Relaxed structures: K4GaBr5

In K4GaBr5, every K atom was replaced by Li, Na, Rb or Cs. Each began in the structure of K4GaBr5, and the atoms and the lattice relaxed within its symmetry.

K4GaBr5 (I4), relaxed in r2SCAN0:
{"group": "I4", "cell": {"a": 10.348, "c": 6.575}, "sites": [["Br", "2a", 0, 0, 0.0723], ["Br", "8c", 0.0984, 0.297, 0.496], ["Ga", "2a", 0, 0, 0.4949], ["K", "8c", 0.0999, 0.2991, 0.9967]]}

Li4GaBr5 (I4/m), unstable to distortion according to a learned potential, relaxed in PBEsol:
{"group": "I4/m", "cell": {"a": 8.798, "c": 5.701}, "sites": [["Br", "2a", 0, 0, 0], ["Br", "8h", 0.1137, 0.32, 0.5], ["Ga", "2b", 0, 0, 0.5], ["Li", "8h", 0.1075, 0.3023, 0]]}

Li4GaBr5 (I4/m), unstable to distortion according to a learned potential, relaxed in r2SCAN:
{"group": "I4/m", "cell": {"a": 8.926, "c": 5.786}, "sites": [["Br", "2a", 0, 0, 0], ["Br", "8h", 0.115, 0.3203, 0.5], ["Ga", "2b", 0, 0, 0.5], ["Li", "8h", 0.1064, 0.3022, 0]]}

Li4GaBr5 (I4/m), unstable to distortion according to a learned potential, relaxed in r2SCAN0:
{"group": "I4/m", "cell": {"a": 8.906, "c": 5.792}, "sites": [["Br", "2a", 0, 0, 0], ["Br", "8h", 0.1158, 0.3212, 0.5], ["Ga", "2b", 0, 0, 0.5], ["Li", "8h", 0.1063, 0.3021, 0]]}

Na4GaBr5 (I4/m), relaxed in PBEsol:
{"group": "I4/m", "cell": {"a": 9.46, "c": 5.984}, "sites": [["Br", "2a", 0, 0, 0], ["Br", "8h", 0.1038, 0.3071, 0.5], ["Ga", "2b", 0, 0, 0.5], ["Na", "8h", 0.1035, 0.3004, 0]]}

Na4GaBr5 (I4/m), relaxed in r2SCAN:
{"group": "I4/m", "cell": {"a": 9.531, "c": 6.028}, "sites": [["Br", "2a", 0, 0, 0], ["Br", "8h", 0.1053, 0.3094, 0.5], ["Ga", "2b", 0, 0, 0.5], ["Na", "8h", 0.1042, 0.3009, 0]]}

Na4GaBr5 (I4/m), relaxed in r2SCAN0:
{"group": "I4/m", "cell": {"a": 9.519, "c": 6.029}, "sites": [["Br", "2a", 0, 0, 0], ["Br", "8h", 0.106, 0.3103, 0.5], ["Ga", "2b", 0, 0, 0.5], ["Na", "8h", 0.1044, 0.3012, 0]]}

Rb4GaBr5 (I4), relaxed in PBEsol:
{"group": "I4", "cell": {"a": 10.577, "c": 6.796}, "sites": [["Br", "2a", 0, 0, 0.0835], ["Br", "8c", 0.0941, 0.2862, 0.4953], ["Ga", "2a", 0, 0, 0.4911], ["Rb", "8c", 0.0968, 0.2979, 0.9955]]}

Rb4GaBr5 (I4), relaxed in r2SCAN:
{"group": "I4", "cell": {"a": 10.737, "c": 6.884}, "sites": [["Br", "2a", 0, 0, 0.0965], ["Br", "8c", 0.0955, 0.2902, 0.4935], ["Ga", "2a", 0, 0, 0.4924], ["Rb", "8c", 0.0976, 0.2979, 0.9937]]}

Rb4GaBr5 (I4), relaxed in r2SCAN0:
{"group": "I4", "cell": {"a": 10.729, "c": 6.869}, "sites": [["Br", "2a", 0, 0, 0.0967], ["Br", "8c", 0.096, 0.2912, 0.4934], ["Ga", "2a", 0, 0, 0.4925], ["Rb", "8c", 0.098, 0.2982, 0.9938]]}

Cs4GaBr5 (I4), relaxed in PBEsol:
{"group": "I4", "cell": {"a": 10.987, "c": 7.141}, "sites": [["Br", "2a", 0, 0, 0.1072], ["Br", "8c", 0.0919, 0.2786, 0.4929], ["Cs", "8c", 0.0946, 0.2973, 0.9928], ["Ga", "2a", 0, 0, 0.4881]]}

Cs4GaBr5 (I4), relaxed in r2SCAN:
{"group": "I4", "cell": {"a": 11.196, "c": 7.261}, "sites": [["Br", "2a", 0, 0, 0.123], ["Br", "8c", 0.0926, 0.2825, 0.4906], ["Cs", "8c", 0.0951, 0.2965, 0.9902], ["Ga", "2a", 0, 0, 0.4916]]}

Cs4GaBr5 (I4), relaxed in r2SCAN0:
{"group": "I4", "cell": {"a": 11.19, "c": 7.244}, "sites": [["Br", "2a", 0, 0, 0.1225], ["Br", "8c", 0.0931, 0.2838, 0.4906], ["Cs", "8c", 0.0956, 0.2968, 0.9905], ["Ga", "2a", 0, 0, 0.4911]]}

Rb4GaBr5 (I4), held on the lattice of K4GaBr5, relaxed in HSE06:
{"group": "I4", "cell": {"a": 10.444, "c": 6.639}, "sites": [["Br", "2a", 0, 0, 0.0839], ["Br", "8c", 0.0951, 0.2877, 0.494], ["Ga", "2a", 0, 0, 0.5045], ["Rb", "8c", 0.0957, 0.2979, 0.9934]]}

Rb4GaBr5 (I4), held on the lattice of K4GaBr5, relaxed in PBEsol:
{"group": "I4", "cell": {"a": 10.225, "c": 6.503}, "sites": [["Br", "2a", 0, 0, 0.0926], ["Br", "8c", 0.0945, 0.2847, 0.4916], ["Ga", "2a", 0, 0, 0.516], ["Rb", "8c", 0.0939, 0.2974, 0.9908]]}

Rb4GaBr5 (I4), held on the lattice of K4GaBr5, relaxed in r2SCAN:
{"group": "I4", "cell": {"a": 10.352, "c": 6.582}, "sites": [["Br", "2a", 0, 0, 0.1103], ["Br", "8c", 0.0945, 0.288, 0.489], ["Ga", "2a", 0, 0, 0.5202], ["Rb", "8c", 0.0947, 0.2958, 0.9878]]}

Rb4GaBr5 (I4), held on the lattice of K4GaBr5, relaxed in r2SCAN0:
{"group": "I4", "cell": {"a": 10.348, "c": 6.575}, "sites": [["Br", "2a", 0, 0, 0.1114], ["Br", "8c", 0.0948, 0.2889, 0.4888], ["Ga", "2a", 0, 0, 0.5203], ["Rb", "8c", 0.0951, 0.2959, 0.9878]]}
